Relaxed structures: Cd2Zn3S5

Films of Cd2Zn3S5 with (11-20) faces were cut to different thicknesses. Each has the bulk's composition, and bare surfaces. Indices refer to the conventional cell of the ordered crystal (R3m). The in-plane lattice was held at the bulk's, and all atoms relaxed.

The (11-20) surface of Cd2Zn3S5 (R3m), 3.9 Å film, relaxed in PBEsol (Quantum ESPRESSO):
20
Lattice="16.3314 0.0003 0 -0.9321 6.6927 0 0 0 14.952" pbc="T T F"
S 8.646 0.138 6.218
S 14.534 5.314 6.219
S 11.849 2.714 6.443
S 1.987 3.564 6.421
S 5.344 1.944 6.454
Zn 6.592 0.194 7.136
Cd 9.55 2.225 7.15
Cd -0.366 3.532 7.118
Zn 12.561 4.738 7.137
Zn 3.226 1.852 7.217
Zn 2.76 5.199 7.735
Cd 0.1 0.186 7.834
Zn 13.027 1.391 7.815
Zn 6.126 3.54 7.816
Cd 9.084 5.572 7.802
S 2.453 0.218 8.531
S 4.878 5.29 8.498
S 11.383 6.06 8.509
S 15.001 1.968 8.733
S 8.18 3.485 8.734

The (11-20) surface of Cd2Zn3S5 (R3m), 5.9 Å film, relaxed in PBEsol (Quantum ESPRESSO):
30
Lattice="16.3314 0.0003 0 -0.9321 6.6927 0 0 0 16.904" pbc="T T F"
S 14.543 5.562 6.257
S 7.796 6.607 6.257
S 11.975 2.686 6.434
S 5.392 1.948 6.464
S 2.123 3.744 6.45
Cd 9.618 2.141 6.729
Cd -0.3 3.675 6.729
Zn 6.594 0.11 6.93
Zn 12.541 4.801 6.94
Zn 3.206 1.841 6.981
S 2.413 0.257 8.452
Zn 12.739 1.794 8.452
S 15.056 2.142 8.452
Zn 5.957 3.041 8.452
S 8.272 3.354 8.452
Zn 2.619 4.856 8.452
S 4.943 5.214 8.452
Cd 8.783 5.806 8.452
S 11.368 6.118 8.452
Cd 15.243 6.604 8.452
Zn 3.206 1.841 9.923
Zn 6.594 0.11 9.974
Zn 12.541 4.801 9.964
Cd 9.618 2.141 10.175
Cd -0.3 3.675 10.175
S 5.392 1.948 10.44
S 11.975 2.686 10.47
S 2.123 3.744 10.454
S 14.543 5.562 10.647
S 7.796 6.607 10.648

The (11-20) surface of Cd2Zn3S5 (R3m), 7.8 Å film, relaxed in PBEsol (Quantum ESPRESSO):
40
Lattice="16.3314 0.0003 0 -0.9321 6.6927 0 0 0 18.8561" pbc="T T F"
S 14.558 5.492 6.168
S 7.756 6.679 6.168
S 11.965 2.709 6.448
S 5.405 1.956 6.488
S 2.123 3.713 6.455
Cd 9.618 2.155 6.82
Cd -0.291 3.654 6.824
Zn 6.613 0.138 7.031
Zn 12.594 4.796 7.022
Zn 3.249 1.869 7.109
Cd 8.888 5.801 8.208
Cd 15.354 6.64 8.23
Zn 12.756 1.753 8.383
Zn 5.991 3.12 8.382
Zn 2.627 4.893 8.366
S 2.467 0.288 8.535
S 15.061 2.106 8.494
S 8.299 3.395 8.507
S 4.94 5.243 8.511
S 11.409 6.107 8.486
S 8.765 0.048 10.349
S 5.407 1.897 10.345
S 2.001 3.634 10.321
S 11.875 2.761 10.37
S 14.595 5.452 10.362
Zn 3.093 1.546 10.49
Zn 12.29 5.099 10.473
Zn 5.525 6.466 10.474
Cd 9.354 2.455 10.648
Cd 15.82 3.294 10.626
Zn 2.783 5.216 11.747
Zn 13.06 1.449 11.834
Zn 6.147 3.484 11.825
Cd 0.175 0.308 12.032
Cd 9.152 5.501 12.036
S 2.589 0.367 12.401
S 4.939 5.303 12.368
S 11.499 6.056 12.408
S 15.024 2.146 12.688
S 8.222 3.333 12.688
